Relaxed structures: Bi2O2Te

In Bi2O2Te, one Bi atom in 10 was replaced by Be or Er. All runs used one cell of 25 atoms, in which the atoms and the lattice relaxed.

Be substituting for Bi in Bi2O2Te (I4/mmm), 1 in 10, relaxed in r2SCAN:
{"group": "I4", "cell": {"a": 8.739, "c": 13.148}, "sites": [["Be", "2a", 0, 0, 0.6652], ["Bi", "2a", 0, 0, 0.0611], ["Bi", "8c", 0.0991, 0.6994, 0.5611], ["Bi", "8c", 0.1145, 0.6967, 0.2517], ["O", "4b", 0, 0.5, 0.1525], ["O", "8c", 0.0884, 0.1803, 0.6509], ["O", "8c", 0.1048, 0.2008, 0.1544], ["Te", "2a", 0, 0, 0.391], ["Te", "8c", 0.1034, 0.7007, 0.9014]]}

Be substituting for Bi in Bi2O2Te (I4/mmm), 1 in 10, relaxed in PBEsol:
{"group": "I4", "cell": {"a": 8.691, "c": 12.962}, "sites": [["Be", "2a", 0, 0, 0.6656], ["Bi", "2a", 0, 0, 0.0572], ["Bi", "8c", 0.0992, 0.7003, 0.5578], ["Bi", "8c", 0.1119, 0.6964, 0.2511], ["O", "4b", 0, 0.5, 0.1531], ["O", "8c", 0.0887, 0.1807, 0.6518], ["O", "8c", 0.1025, 0.2012, 0.1548], ["Te", "2a", 0, 0, 0.3958], ["Te", "8c", 0.1023, 0.7002, 0.9032]]}

Be substituting for Bi in Bi2O2Te (I4/mmm), 1 in 10, relaxed in HSE06:
{"group": "I4", "cell": {"a": 8.691, "c": 13.133}, "sites": [["Be", "2a", 0, 0, 0.6642], ["Bi", "2a", 0, 0, 0.0619], ["Bi", "8c", 0.0992, 0.6994, 0.5611], ["Bi", "8c", 0.1142, 0.6965, 0.2518], ["O", "4b", 0, 0.5, 0.1524], ["O", "8c", 0.0883, 0.181, 0.6504], ["O", "8c", 0.1052, 0.2005, 0.1547], ["Te", "2a", 0, 0, 0.3921], ["Te", "8c", 0.1031, 0.7001, 0.9013]]}
